Computed properties of TaMnPtAl (F-43m)

This crystal was built from TaMnIrAl (F-43m; itself made from TaOs2Al by substitution) by replacing Ir by Pt.

Method
Structure relaxed by LDA in the program GPAW. Also run on that structure: r2SCAN (VASP). Relaxed separately: the machine-learned potential SevenNet-0 and RPBE (VASP).

Computing times, on virtual CPUs of a shared server
Method | k-points | One run
LDA (GPAW) | 11×11×11 | 4.6 min on 2 CPUs
RPBE (VASP) | 11×11×11 | not given
r2SCAN (VASP) | 11×11×11 | not given
SevenNet-0 | n/a | under 1 s on 1 CPU
One run is the wall time to compute the 4-atom cell from scratch, at fixed geometry with those k-points, plus any analysis of its bands, orbitals and charges, which differs between methods.

A machine-learned potential finds that this structure, once disturbed, distorts and gains at least 23 meV per atom. The density of states is a broadened average over interpolated bands, and can be 20% or more from the value at the Fermi level itself. The formation energy's elemental references include antiferromagnetic fcc Mn. The Fermi velocity is from interpolated bands, which at times puts it 10 to 20% too low. Bulk TaMnPtAl was computed with parallel spins. At its relaxed geometry under LDA, one antiparallel start ends within 15 meV per magnetic atom, so the true order is left open.

Properties
Property | LDA | SevenNet-0 | r2SCAN | RPBE
Formation energy (eV/atom) | −0.401 | −0.599 | n/a | −0.426
Spin moment per atom (μB) | 0.06 | n/a | 0.22 | 0.21
Volume per atom (Å³) | 13.99 | 14.72 | n/a | 15.07
Bulk modulus (GPa) | n/a | 187 | n/a | n/a
Density of states at E_F (states/eV per atom) | 0.93 | n/a | 0.58 | 0.69
Mean Fermi velocity (10⁵ m/s) | 2.5 | n/a | 2.6 | 2.4

It has no band gap in LDA, and the states at the Fermi level are mainly Mn d and Pt d.

Stability
At 0 K, SevenNet-0 finds no imaginary vibration in a supercell of 32 atoms.

Structure
The crystal is cubic (F-43m). Its primitive cell in extended XYZ format, in Å:
4
Lattice="0 3.0359 3.0359 3.0359 0 3.0359 3.0359 3.0359 0" pbc="T T T"
Al 3.036 3.036 3.036
Mn 1.518 1.518 1.518
Ta 0 0 0
Pt 4.554 4.554 4.554